Relaxed structures: LaAuGe

In LaAuGe, a fraction x of the La atoms was replaced by Y. Every composition used one cell of 12 atoms with 4 of these sites, and the atoms and the lattice relaxed.

LaAuGe (P63/mmc), relaxed in r2SCAN:
{"group": "P6_3/mmc", "cell": {"a": 4.479, "c": 8.293}, "sites": [["Au", "2c", "1/3", "2/3", 0.25], ["Ge", "2d", "1/3", "2/3", 0.75], ["La", "2a", 0, 0, 0]]}

LaAuGe (started in P63/mmc), relaxed in PBEsol:
{"group": "Cmcm", "cell": {"a": 4.453, "b": 7.709, "c": 8.095}, "sites": [["Au", "4c", 0, 0.3332, 0.75], ["Ge", "4c", 0, 0.3333, 0.25], ["La", "4a", 0, 0, 0]]}

La3YAu4Ge4 (C2/m), relaxed in PBEsol:
{"group": "C2/m", "cell": {"a": 17.665, "b": 4.428, "c": 7.674, "beta": 115.7}, "sites": [["Au", "4i", 0.115, 0.5, 0.9502], ["Au", "4i", 0.1181, 0, 0.4492], ["Ge", "4i", 0.1252, 0.5, 0.2901], ["Ge", "4i", 0.1292, 0, 0.7975], ["La", "2d", 0, 0.5, 0.5], ["La", "4i", 0.2489, 0, 0.2466], ["Y", "2a", 0, 0, 0]]}

LaYAu2Ge2 (Imm2), unstable to distortion according to a learned potential, relaxed in PBEsol (doubtful: the result may have an error that comes from the set-up or the analysis):
{"group": "Imm2", "cell": {"a": 4.382, "b": 15.734, "c": 7.652}, "sites": [["Au", "2a", 0, 0, 0.6708], ["Au", "2b", 0, 0.5, 0.6624], ["Au", "4d", 0, 0.255, 0.3321], ["Ge", "2a", 0, 0, 0.3319], ["Ge", "2b", 0, 0.5, 0.3353], ["Ge", "4d", 0, 0.2595, 0.6634], ["La", "4d", 0, 0.3734, 0.997], ["Y", "4d", 0, 0.1231, 0.0073]]}

LaY3Au4Ge4 (C2/m), unstable to distortion according to a learned potential, relaxed in PBEsol:
{"group": "C2/m", "cell": {"a": 17.137, "b": 4.384, "c": 7.58, "beta": 116.17}, "sites": [["Au", "4i", 0.1352, 0.5, 0.9697], ["Au", "4i", 0.1367, 0, 0.4689], ["Ge", "4i", 0.1207, 0, 0.7905], ["Ge", "4i", 0.1216, 0.5, 0.2863], ["La", "2d", 0, 0.5, 0.5], ["Y", "2a", 0, 0, 0], ["Y", "4i", 0.249, 0, 0.2472]]}

YAuGe (Cmcm), relaxed in r2SCAN:
{"group": "Cmcm", "cell": {"a": 4.363, "b": 7.546, "c": 7.773}, "sites": [["Au", "4c", 0, 0.3333, 0.75], ["Ge", "4c", 0, 0.3331, 0.25], ["Y", "4a", 0, 0, 0]]}

YAuGe (Cmcm), relaxed in PBEsol:
{"group": "Cmcm", "cell": {"a": 4.352, "b": 7.526, "c": 7.579}, "sites": [["Au", "4c", 0, 0.3332, 0.75], ["Ge", "4c", 0, 0.3331, 0.25], ["Y", "4a", 0, 0, 0]]}
